Relaxed structures: FeCo5Al6

Films of FeCo5Al6 with (010) faces were cut to different thicknesses. Each has the bulk's composition, and bare surfaces. Indices refer to the conventional cell of the ordered crystal (Cmmm). On the cubic axes of the simpler crystal in which Fe and Co aren't told apart, (010) is of the type {110}. The in-plane lattice was held at the bulk's, and all atoms relaxed.

FeCo5Al6 (Cmmm), relaxed in r2SCAN+rVV10:
{"group": "Cmmm", "cell": {"a": 3.986, "b": 11.961, "c": 5.641}, "sites": [["Al", "4l", 0, 0.5, 0.2474], ["Al", "8n", 0, 0.1656, 0.2481], ["Co", "2d", 0, 0, 0.5], ["Co", "4i", 0, 0.3319, 0], ["Co", "4j", 0, 0.3323, 0.5], ["Fe", "2a", 0, 0, 0]]}

The (010) surface of FeCo5Al6 (Cmmm), 6.0 Å film, spin-polarized, relaxed in r2SCAN:
12
Lattice="5.6522 0 0 0 3.9937 0 0 0 17.022" pbc="T T F"
Al 1.446 1.997 6.361
Al 4.206 1.997 6.361
Co 2.826 0 6.512
Co 0 0 6.615
Al 1.482 0 8.511
Al 4.17 0 8.511
Fe 0 1.997 8.511
Co 2.826 1.997 8.511
Co 0 0 10.407
Co 2.826 0 10.51
Al 1.446 1.997 10.661
Al 4.206 1.997 10.661

The (010) surface of FeCo5Al6 (Cmmm), 6.0 Å film, spin-polarized, relaxed in PBEsol:
12
Lattice="5.6497 0 0 0 3.9923 0 0 0 17.022" pbc="T T F"
Al 1.431 1.996 6.39
Al 4.219 1.996 6.39
Co 0 0 6.628
Co 2.825 0 6.574
Al 1.454 0 8.511
Al 4.196 0 8.511
Fe 0 1.996 8.511
Co 2.825 1.996 8.511
Co 0 0 10.394
Co 2.825 0 10.448
Al 1.431 1.996 10.632
Al 4.219 1.996 10.632

The (010) surface of FeCo5Al6 (Cmmm), 6.0 Å film, spin-polarized, relaxed in r2SCAN+rVV10:
12
Lattice="5.641 0 0 0 3.9858 0 0 0 17.022" pbc="T T F"
Al 1.442 1.993 6.359
Al 4.199 1.993 6.359
Co 2.82 0 6.517
Co 0 0 6.619
Al 1.479 0 8.511
Al 4.162 0 8.511
Fe 0 1.993 8.511
Co 2.82 1.993 8.511
Co 0 0 10.403
Co 2.82 0 10.505
Al 1.442 1.993 10.663
Al 4.199 1.993 10.663

The (010) surface of FeCo5Al6 (Cmmm), 12.0 Å film, relaxed in r2SCAN:
24
Lattice="5.6522 0 0 0 3.9937 0 0 0 23.0107" pbc="T T F"
Al 1.416 1.997 6.462
Al 4.236 1.997 6.462
Co 0 0 6.552
Co 2.826 0 6.585
Al 1.401 0 8.504
Al 4.251 0 8.504
Fe 0 1.997 8.513
Co 2.826 1.997 8.532
Co 0 0 10.521
Co 2.826 0 10.52
Al 1.4 1.997 10.492
Al 4.252 1.997 10.492
Al 1.4 0 12.518
Al 4.252 0 12.518
Co 0 1.997 12.489
Co 2.826 1.997 12.491
Fe 0 0 14.498
Co 2.826 0 14.479
Al 1.401 1.997 14.506
Al 4.251 1.997 14.506
Co 2.826 1.997 16.426
Al 1.416 0 16.549
Al 4.236 0 16.549
Co 0 1.997 16.459

The (010) surface of FeCo5Al6 (Cmmm), 12.0 Å film, relaxed in PBEsol:
24
Lattice="5.6497 0 0 0 3.9923 0 0 0 23.0107" pbc="T T F"
Al 1.419 1.996 6.432
Al 4.23 1.996 6.432
Co 0 0 6.581
Co 2.825 0 6.598
Al 1.408 0 8.518
Al 4.242 0 8.518
Fe 0 1.996 8.499
Co 2.825 1.996 8.526
Co 0 0 10.524
Co 2.825 0 10.528
Al 1.402 1.996 10.488
Al 4.248 1.996 10.488
Al 1.402 0 12.523
Al 4.248 0 12.523
Co 0 1.996 12.486
Co 2.825 1.996 12.483
Fe 0 0 14.512
Co 2.825 0 14.484
Al 1.408 1.996 14.492
Al 4.242 1.996 14.492
Co 0 1.996 16.43
Co 2.825 1.996 16.412
Al 1.419 0 16.579
Al 4.23 0 16.579

The (010) surface of FeCo5Al6 (Cmmm), 12.0 Å film, relaxed in r2SCAN+rVV10:
24
Lattice="5.641 0 0 0 3.9858 0 0 0 23.0107" pbc="T T F"
Al 1.414 1.993 6.464
Al 4.227 1.993 6.464
Co 0 0 6.561
Co 2.82 0 6.594
Al 1.399 0 8.511
Al 4.242 0 8.511
Fe 0 1.993 8.516
Co 2.82 1.993 8.536
Co 0 0 10.524
Co 2.82 0 10.522
Al 1.397 1.993 10.494
Al 4.244 1.993 10.494
Al 1.397 0 12.517
Al 4.244 0 12.517
Co 0 1.993 12.487
Co 2.82 1.993 12.489
Fe 0 0 14.495
Co 2.82 0 14.475
Al 1.399 1.993 14.5
Al 4.242 1.993 14.5
Co 0 1.993 16.45
Co 2.82 1.993 16.416
Al 1.414 0 16.547
Al 4.227 0 16.547

The (010) surface of FeCo5Al6 (Cmmm), 18.0 Å film, relaxed in r2SCAN:
36
Lattice="5.6522 0 0 0 3.9937 0 0 0 28.9994" pbc="T T F"
Al 1.418 1.997 6.456
Al 4.234 1.997 6.456
Co 0 0 6.553
Co 2.826 0 6.587
Al 1.402 0 8.504
Al 4.25 0 8.504
Fe 0 1.997 8.509
Co 2.826 1.997 8.53
Co 0 0 10.521
Co 2.826 0 10.523
Al 1.4 1.997 10.489
Al 4.252 1.997 10.489
Al 1.402 0 12.514
Al 4.251 0 12.514
Co 0 1.997 12.486
Co 2.826 1.997 12.493
Fe 0 0 14.5
Co 2.826 0 14.5
Al 1.398 1.997 14.5
Al 4.254 1.997 14.5
Al 1.402 0 16.485
Al 4.251 0 16.485
Co 0 1.997 16.513
Co 2.826 1.997 16.506
Co 0 0 18.478
Co 2.826 0 18.477
Al 1.4 1.997 18.511
Al 4.252 1.997 18.511
Al 1.402 0 20.496
Al 4.25 0 20.496
Fe 0 1.997 20.49
Co 2.826 1.997 20.469
Co 0 0 22.446
Co 2.826 0 22.412
Al 1.418 1.997 22.543
Al 4.234 1.997 22.543

The (010) surface of FeCo5Al6 (Cmmm), 18.0 Å film, relaxed in PBEsol:
36
Lattice="5.6497 0 0 0 3.9923 0 0 0 28.9994" pbc="T T F"
Al 1.419 1.996 6.431
Al 4.23 1.996 6.431
Co 0 0 6.579
Co 2.825 0 6.597
Al 1.408 0 8.517
Al 4.241 0 8.517
Fe 0 1.996 8.499
Co 2.825 1.996 8.527
Co 0 0 10.524
Co 2.825 0 10.53
Al 1.402 1.996 10.487
Al 4.248 1.996 10.487
Al 1.403 0 12.514
Al 4.247 0 12.514
Co 0 1.996 12.489
Co 2.825 1.996 12.494
Fe 0 0 14.5
Co 2.825 0 14.5
Al 1.401 1.996 14.5
Al 4.249 1.996 14.5
Al 1.403 0 16.485
Al 4.247 0 16.485
Co 0 1.996 16.51
Co 2.825 1.996 16.505
Co 0 0 18.475
Co 2.825 0 18.469
Al 1.402 1.996 18.512
Al 4.248 1.996 18.512
Al 1.408 0 20.483
Al 4.241 0 20.483
Fe 0 1.996 20.501
Co 2.825 1.996 20.472
Co 0 0 22.42
Co 2.825 0 22.402
Al 1.419 1.996 22.568
Al 4.23 1.996 22.568

The (010) surface of FeCo5Al6 (Cmmm), 18.0 Å film, relaxed in r2SCAN+rVV10:
36
Lattice="5.641 0 0 0 3.9858 0 0 0 28.9994" pbc="T T F"
Al 1.415 1.993 6.464
Al 4.226 1.993 6.464
Co 0 0 6.568
Co 2.82 0 6.602
Al 1.399 0 8.516
Al 4.242 0 8.516
Fe 0 1.993 8.519
Co 2.82 1.993 8.54
Co 0 0 10.529
Co 2.82 0 10.53
Al 1.398 1.993 10.496
Al 4.243 1.993 10.496
Al 1.399 0 12.518
Al 4.242 0 12.518
Co 0 1.993 12.49
Co 2.82 1.993 12.497
Fe 0 0 14.5
Co 2.82 0 14.5
Al 1.395 1.993 14.5
Al 4.246 1.993 14.5
Al 1.399 0 16.481
Al 4.242 0 16.481
Co 0 1.993 16.51
Co 2.82 1.993 16.502
Co 0 0 18.47
Co 2.82 0 18.469
Al 1.398 1.993 18.503
Al 4.243 1.993 18.503
Al 1.399 0 20.484
Al 4.242 0 20.484
Fe 0 1.993 20.481
Co 2.82 1.993 20.459
Co 0 0 22.432
Co 2.82 0 22.397
Al 1.415 1.993 22.536
Al 4.226 1.993 22.536
